Relaxed structures: PuPt5

In PuPt5, one Pt atom in 30 (site 3 of 3) was replaced by Fe, Co or Au. All runs used one cell of 36 atoms, in which the atoms and the lattice relaxed.

PuPt5 (Cm), spin-polarized, relaxed in PBEsol:
{"group": "Cm", "cell": {"a": 9.083, "b": 5.244, "c": 5.253, "beta": 125.24}, "sites": [["Pt", "2a", 0.1241, 0.5, 0.374], ["Pt", "2a", 0.1251, 0.5, 0.8733], ["Pt", "2a", 0.2508, 0, 0.7535], ["Pt", "4b", 0.3754, 0.2493, 0.3759], ["Pu", "2a", 0.4991, 0.5, 0.9974]]}

Fe substituting for Pt (site 3 of 3) in PuPt5 (Cm), 1 in 30, spin-polarized, relaxed in PBEsol:
36
Lattice="-7.3815 3.6691 -3.6691 3.6908 3.7352 7.4043 7.4376 3.7251 -3.7251" pbc="T T T"
Pt 2.796 4.607 -4.6
Pt 0.975 6.494 -4.621
Pu 0.044 3.751 -3.663
Pt 2.828 2.765 -2.759
Pt 4.665 4.643 -2.803
Pt 0.962 8.319 -2.751
Pt -2.742 4.591 -2.749
Pt -0.863 6.45 -2.743
Pt 1.883 5.567 -1.807
Pt 2.892 8.41 -0.983
Pt 0.949 2.771 -0.9
Pt 6.487 4.622 -0.916
Pt -2.802 6.515 -0.945
Pt 4.648 6.486 -0.92
Pt -0.91 4.628 -0.848
Pu 3.735 3.685 -0.06
Pu -3.689 3.713 0.021
Pu 0.038 7.406 0.02
Pu 7.352 7.423 0.004
Pt 2.778 6.516 0.911
Pt 4.648 8.346 0.94
Pt -0.894 2.762 0.967
Pt 1.004 4.577 0.996
Pt 1.912 2.018 1.893
Pt 5.35 5.509 1.917
Pt -1.815 5.576 1.85
Pt 1.883 9.234 1.859
Fe 2.876 4.716 2.71
Pt 1.004 6.43 2.849
Pt 8.344 6.508 2.776
Pt -0.91 8.275 2.798
Pt 2.651 2.913 4.513
Pt 4.579 4.702 4.58
Pt -0.894 6.46 4.664
Pt 1.912 5.533 5.408
Pu 3.693 3.736 7.383

Co substituting for Pt (site 3 of 3) in PuPt5 (Cm), 1 in 30, spin-polarized, relaxed in PBEsol:
36
Lattice="-7.3718 3.6631 -3.6631 3.6859 3.7336 7.3967 7.4294 3.7208 -3.7208" pbc="T T T"
Pt 2.747 4.578 -4.573
Pt 0.965 6.498 -4.626
Pu 0.032 3.696 -3.684
Pt 4.651 4.649 -2.811
Pt 0.955 8.323 -2.758
Pt 2.852 2.742 -2.731
Pt -2.731 4.588 -2.745
Pt -0.834 6.417 -2.719
Pt 1.876 5.555 -1.813
Pt 2.903 8.438 -1.018
Pt 0.954 2.769 -0.901
Pt 6.433 4.596 -0.891
Pt -2.798 6.508 -0.939
Pt 4.634 6.495 -0.932
Pt -0.915 4.618 -0.813
Pu -3.684 3.707 0.016
Pu 3.718 3.707 -0.01
Pu 0.032 7.403 0.017
Pu 7.353 7.429 -0.009
Pt 2.741 6.542 0.878
Pt 4.634 8.353 0.925
Pt -0.87 2.732 0.98
Pt 1.016 4.557 1.017
Pt 1.896 1.955 1.866
Pt 5.408 5.505 1.915
Pt -1.818 5.555 1.865
Pt 1.876 9.234 1.865
Co 2.946 4.763 2.657
Pt 8.327 6.515 2.76
Pt -0.915 8.234 2.802
Pt 1.016 6.403 2.863
Pt 2.622 2.954 4.466
Pt 4.574 4.696 4.575
Pt -0.87 6.44 4.689
Pt 1.896 5.554 5.465
Pu 3.688 3.741 7.376

Au substituting for Pt (site 3 of 3) in PuPt5 (Cm), 1 in 30, spin-polarized, relaxed in PBEsol:
36
Lattice="-7.4227 3.7108 -3.7108 3.7113 3.7152 7.4261 7.4355 3.7237 -3.7237" pbc="T T T"
Pt -1.842 5.573 -5.563
Pt 2.807 4.664 -4.66
Pt -4.609 4.674 -4.639
Pt 0.932 6.505 -4.642
Pu 0.023 3.763 -3.712
Pt -4.647 2.802 -2.803
Pt -2.778 4.639 -2.788
Pt 4.643 4.643 -2.793
Pt -0.936 6.531 -2.803
Pt 0.934 8.371 -2.805
Pt 1.87 5.564 -1.86
Pt -1.878 1.846 -1.803
Pt -0.897 4.64 -0.962
Pt 6.519 4.662 -0.952
Pt 0.934 2.789 -0.927
Pt -2.762 6.478 -0.903
Pt 4.645 6.514 -0.936
Pt 2.754 8.328 -0.9
Pu 3.734 3.714 -0.05
Pu 0.003 0.01 -0.004
Pu -3.709 3.716 -0.009
Pu 0.01 7.441 -0.014
Pu 7.386 7.432 -0.004
Pt -0.935 2.804 0.91
Pt 0.916 4.659 0.908
Pt 2.804 6.496 0.932
Pt 4.645 8.364 0.914
Pt 5.588 5.581 1.846
Pt 1.833 1.805 1.866
Pt -1.851 5.571 1.856
Au 2.769 4.612 2.816
Pt 0.916 6.52 2.768
Pt 8.357 6.522 2.767
Pt 6.487 6.52 4.607
Pt 2.847 2.737 4.69
Pt 4.661 4.62 4.66
